Relaxed structures: YFe5

In YFe5, one Y atom in 6 was replaced by Sc, La or Lu. All runs used one cell of 36 atoms, in which the atoms and the lattice relaxed.

YFe5 (P6/mmm), spin-polarized, relaxed in r2SCAN:
{"group": "P6/mmm", "cell": {"a": 5.135, "c": 3.928}, "sites": [["Fe", "2c", "1/3", "2/3", 0], ["Fe", "3g", 0, 0.5, 0.5], ["Y", "1a", 0, 0, 0]]}

Sc substituting for Y in YFe5 (P6/mmm), 1 in 6, spin-polarized, relaxed in r2SCAN:
{"group": "R-3m", "cell": {"a": 8.833, "c": 23.65}, "sites": [["Fe", "18f", 0, 0.3227, 0], ["Fe", "18g", 0, 0.3333, 0.5], ["Fe", "18h", 0, 0.5, 0.9176], ["Fe", "18h", 0.0023, 0.5011, 0.75], ["Fe", "18h", 0.0023, 0.5011, 0.5832], ["Sc", "3a", 0, 0, 0], ["Y", "3b", 0, 0, 0.5], ["Y", "6c", 0, 0, 0.1665], ["Y", "6c", 0, 0, 0.3333]]}

Sc substituting for Y in YFe5 (P6/mmm), 1 in 6, spin-polarized, relaxed in PBEsol:
{"group": "R-3m", "cell": {"a": 8.445, "c": 23.308}, "sites": [["Fe", "18f", 0, 0.3279, 0], ["Fe", "18g", 0, 0.333, 0.5], ["Fe", "18h", 0.0001, 0.5, 0.0828], ["Fe", "18h", 0.0025, 0.5013, 0.7498], ["Fe", "18h", 0.0026, 0.5013, 0.5836], ["Sc", "3a", 0, 0, 0], ["Y", "3b", 0, 0, 0.5], ["Y", "6c", 0, 0, 0.167], ["Y", "6c", 0, 0, 0.3333]]}

La substituting for Y in YFe5 (P6/mmm), 1 in 6, spin-polarized, relaxed in r2SCAN:
{"group": "R-3m", "cell": {"a": 8.935, "c": 23.606}, "sites": [["Fe", "18f", 0, 0.336, 0], ["Fe", "18g", 0, 0.3322, 0.5], ["Fe", "18h", 0.0001, 0.5, 0.0834], ["Fe", "18h", 0.0037, 0.5018, 0.4173], ["Fe", "18h", 0.004, 0.502, 0.2495], ["La", "3a", 0, 0, 0], ["Y", "3b", 0, 0, 0.5], ["Y", "6c", 0, 0, 0.1675], ["Y", "6c", 0, 0, 0.3334]]}

La substituting for Y in YFe5 (P6/mmm), 1 in 6, spin-polarized, relaxed in PBEsol:
{"group": "R-3m", "cell": {"a": 8.522, "c": 23.335}, "sites": [["Fe", "18f", 0, 0.3352, 0], ["Fe", "18g", 0, 0.3333, 0.5], ["Fe", "18h", 0, 0.5, 0.9164], ["Fe", "18h", 0.0036, 0.5018, 0.2494], ["Fe", "18h", 0.0036, 0.5018, 0.4173], ["La", "3a", 0, 0, 0], ["Y", "3b", 0, 0, 0.5], ["Y", "6c", 0, 0, 0.1669], ["Y", "6c", 0, 0, 0.3334]]}

Lu substituting for Y in YFe5 (P6/mmm), 1 in 6, spin-polarized, relaxed in r2SCAN:
{"group": "R-3m", "cell": {"a": 8.866, "c": 23.588}, "sites": [["Fe", "18f", 0, 0.3287, 0], ["Fe", "18g", 0, 0.3335, 0.5], ["Fe", "18h", 0, 0.5, 0.083], ["Fe", "18h", 0.0017, 0.5009, 0.7499], ["Fe", "18h", 0.0017, 0.5009, 0.5834], ["Lu", "3a", 0, 0, 0], ["Y", "3b", 0, 0, 0.5], ["Y", "6c", 0, 0, 0.1665], ["Y", "6c", 0, 0, 0.3333]]}

Lu substituting for Y in YFe5 (P6/mmm), 1 in 6, spin-polarized, relaxed in PBEsol:
{"group": "R-3m", "cell": {"a": 8.471, "c": 23.293}, "sites": [["Fe", "18f", 0, 0.3315, 0], ["Fe", "18g", 0, 0.3332, 0.5], ["Fe", "18h", 0, 0.5, 0.0832], ["Fe", "18h", 0.0015, 0.5007, 0.7498], ["Fe", "18h", 0.0015, 0.5008, 0.5835], ["Lu", "3a", 0, 0, 0], ["Y", "3b", 0, 0, 0.5], ["Y", "6c", 0, 0, 0.1668], ["Y", "6c", 0, 0, 0.3333]]}
